Crystal record: Pb6Cd2TeSSe6 (I4mm)

Pb6Cd2TeSSe6 was derived from Pb3CdSSe3 (P4mm; itself made from Pb4SSe3 by substitution) by replacing 50% of the S by Te in an ordered pattern.

How was it computed?
We optimised the atoms and lattice with plane-wave HSE06 in VASP, keeping the symmetry. For comparison we relaxed it with r2SCAN (VASP) and the machine-learned potential PET-OMAD-S.

Computing times, on virtual CPUs of a shared Intel Xeon server
Method | k-points | One run
HSE06 (VASP) | 3×3×3 | 33 min on 16 CPUs
r2SCAN (VASP) | 5×5×5 | 3.5 min on 6 CPUs
TASK (VASP) | 5×5×5 | 3.3 min on 6 CPUs
rSCAN (VASP) | 5×5×5 | 5.4 min on 4 CPUs
PET-OMAD-S | n/a | under 1 s on 1 CPU
One run is the wall time to compute the 16-atom cell from scratch, at fixed geometry with those k-points, plus any analysis of its bands, orbitals and charges, which differs between methods. Semilocal runs correct the energies, forces and stresses of HSE06 (VASP) for a coarse k-mesh, and a single run's time leaves them out.

A machine-learned potential finds that this structure, once disturbed, distorts and gains at least 12 meV per atom. Spin-orbit coupling is left out of the properties listed below, though the crystal holds Pb and Te. The formation energy's elemental references include the S8 molecule. The HSE06 k-mesh is coarse, which can put its gap about 0.05 eV off.

Where are the atoms?
Tetragonal, I4mm (No. 107), with a = 6.130 Å, c = 24.057 Å
Te 2a (0, 0, 0.2579)
S 2a (0, 0, 0.7579)
Se 4b (0, 1/2, 0.1252), 2a (0, 0, 0.9883), 2a (0, 0, 0.4953), 4b (0, 1/2, 0.3750)
Cd 2a (0, 0, 0.3811), 2a (0, 0, 0.8699)
Pb 2a (0, 0, 0.1189), 2a (0, 0, 0.6312), 4b (0, 1/2, 0.4958), 4b (0, 1/2, 0.2536)

What is known of its stability?
At 0 K, PET-OMAD-S finds it unstable, with imaginary vibration at the zone centre (down to 45i cm⁻¹).

What does the calculation predict?
Band gap (eV): HSE06 gives 0.32, r2SCAN gives 0.11
Formation energy (eV/atom): HSE06 gives −0.539, r2SCAN gives −0.605, PET-OMAD-S gives −0.456
Volume per atom (Å³): HSE06 gives 28.25, r2SCAN gives 28.38, PET-OMAD-S gives 27.33

In HSE06 the conduction edge is mainly Cd s and Pb p. TASK in the program VASP disagrees on the band gap, giving 0.63 eV.